Relaxed structures: PbSnSSe

The amount of P in PbSnSSe was varied, by putting it in place of one S atom in cells of 32 and 16 atoms. In each cell the atoms and the lattice relaxed.

P substituting for S in PbSnSSe (Pmm2), 12.5% P, relaxed in PBEsol (VASP):
{"group": "Fmm2", "cell": {"a": 11.813, "b": 16.661, "c": 17.136}, "sites": [["P", "4a", 0, 0, 0.8103], ["Pb", "8b", 0.25, 0.25, 0.0632], ["Pb", "8b", 0.25, 0.25, 0.3136], ["Pb", "8d", 0.2454, 0, 0.8138], ["Pb", "8d", 0.2493, 0, 0.5637], ["S", "4a", 0, 0, 0.0504], ["S", "4a", 0, 0, 0.297], ["S", "4a", 0, 0, 0.5538], ["S", "8c", 0, 0.2485, 0.5492], ["S", "8c", 0, 0.2495, 0.3024], ["Se", "16e", 0.2497, 0.1255, 0.687], ["Se", "16e", 0.2497, 0.1249, 0.9374], ["Sn", "8c", 0, 0.1206, 0.7026], ["Sn", "8c", 0, 0.1207, 0.942], ["Sn", "8c", 0, 0.124, 0.1967], ["Sn", "8c", 0, 0.1263, 0.4482]]}

P substituting for S in PbSnSSe (Pmm2), 25% P, relaxed in PBEsol (VASP):
16
Lattice="0 8.2789 0 -4.279 -4.1395 -5.8809 -4.279 4.1395 5.8809" pbc="T T T"
S -3.348 0 -2.94
Sn -5.103 2.135 -2.94
P -3.282 4.139 -2.94
Sn -5.103 6.144 -2.94
Se -5.378 2.063 -0.001
Se -1.099 2.076 0.001
Pb -7.483 4.139 -0.013
Pb -3.209 4.139 -0.028
Se -5.378 6.216 -0.001
Se -1.099 6.203 0.001
Pb -7.488 8.279 0.028
Pb -3.204 8.279 0.013
S -3.448 4.139 2.94
Sn -5.231 6.226 2.94
S -3.379 8.279 2.94
Sn -5.231 10.332 2.94
